Crystal record: MgCd2Zn3S6 (P3m1)

This crystal was modelled from MgCd2Zn3O6 (P3m1; itself made from ZnO by substitution) by replacing O by S.

Method
Structure relaxed by r2SCAN in our DFT code. Also run on that structure: the hybrid HSE06 (VASP).

Computing times, on virtual CPUs of a shared AMD EPYC server
Method | k-points | One run
r2SCAN (our DFT code) | 7×7×1 | 29 s on 1 CPU
mBJ (VASP) | 7×7×1 | not given
DSH (VASP) | 4×4×1 | not given
HSE06 (VASP) | 4×4×1 | not given
One run is the wall time to compute the 12-atom cell from scratch, at fixed geometry with those k-points, plus any analysis of its bands, orbitals and charges, which differs between methods. One run of DSH (VASP) leaves out the run for its permittivity.

The formation energy's elemental references include the S8 molecule. For the thermal conductivity, force constants were fitted to randomly displaced supercells, with k-meshes of their own, for the phonons' Boltzmann equation with three-phonon, four-phonon and isotope scattering. The crystal is perfect, ordered and at its 0 K volume, and conduction and scattering by electrons are left out. With r2SCAN or PBEsol, half of about 90 measured crystals came within a fifth and nine in ten within a factor of 2, not counting the softest and most anharmonic, for which no value is given. A random alloy can conduct several times less than an ordered one, and tens of times less if its masses differ widely. A learned potential lacks long-range dipole forces, and is typically 10 to 25% from DFT.

Structure
The crystal is trigonal (P3m1). Its primitive cell in fractional coordinates:
a, b, c = 3.946, 3.946, 19.545 Å; α, β, γ = 90°, 90°, 120°
S 0.6667 0.3333 0.2864
S 0.3333 0.6667 0.1307
S 0.6667 0.3333 0.6246
S 0.3333 0.6667 0.4683
S 0.6667 0.3333 0.9489
S 0.3333 0.6667 0.7927
Mg 0.3333 0.6667 0.6671
Zn 0.6667 0.3333 0.1672
Zn 0.6667 0.3333 0.5053
Zn 0.6667 0.3333 0.8298
Cd 0.3333 0.6667 0.0009
Cd 0.3333 0.6667 0.3385

Stability
At 0 K, r2SCAN finds no imaginary vibration at the zone centre.

Properties
Band gap (eV): r2SCAN gives 2.06, HSE06 gives 2.68
Formation energy (eV/atom): r2SCAN gives −1.022
Volume per atom (Å³): r2SCAN gives 21.96
Mean lattice thermal conductivity at 300 K (W/(m K)): r2SCAN gives 8.68

In r2SCAN the gap is direct; the valence edge is mainly S p; the conduction edge is mainly Zn s and S s. Local-orbital LDA in the program GPAW disagrees on the band gap, giving 1.29 eV.